Crystal record: Sb4As2Se2S (C2/m)

This crystal was modelled from Sb4As2Se3 (C2/m) by replacing 33.3% of the Se by S in an ordered pattern.

How was it computed?
The geometry is from PBEsol (VASP, 370 eV cutoff) under symmetry constraints. Single-point runs followed with HLE17 (VASP). Values from the machine-learned potential SevenNet-l3i5 follow a separate relaxation.

Computing times, on virtual CPUs of a shared Intel Xeon server
Method | k-points | One run
PBEsol (VASP) | 8×8×8 | 3.9 min on 1 CPU
HLE17 (VASP) | 8×8×8 | 5.1 min on 4 CPUs
SevenNet-l3i5 | n/a | under 1 s on 1 CPU
One run is the wall time to compute the 9-atom cell from scratch, at fixed geometry with those k-points, plus any analysis of its bands, orbitals and charges, which differs between methods.

A machine-learned potential finds that this structure, once disturbed, distorts and gains at least 13 meV per atom. The formation energy's elemental references include the S8 molecule. HLE17 is the meta-GGA TPSS with its exchange raised by a quarter and its correlation halved, for band gaps. The density of states is a broadened average over interpolated bands, and can be 20% or more from the value at the Fermi level itself.

Where are the atoms?
Monoclinic, C2/m (No. 12), with a = 13.572 Å, b = 3.973 Å, c = 9.967 Å, β = 120.2°
As 4i (0.4070, 0, 0.589)
S 2a (0, 0, 0)
Se 4i (0.1898, 0, 0.799)
Sb 4i (0.1818, 0, 0.317), 4i (0.3993, 0, 0.102)

What is known of its stability?
At 0 K, SevenNet-l3i5 finds it unstable, with imaginary vibration at the zone centre (down to 34i cm⁻¹).

What does the calculation predict?
Method | Formation energy (eV/atom) | Volume per atom (Å³) | Bulk modulus (GPa) | Density of states within 0.4 eV of E_F (states/eV per atom)
PBEsol | −0.091 | 25.81 | n/a | 0.20
SevenNet-l3i5 | −0.108 | 29.02 | 18 | n/a
HLE17 | n/a | n/a | n/a | 0.12

It has no band gap in PBEsol. r2SCAN in the program VASP has no result, as its relaxation didn't settle in 14 steps.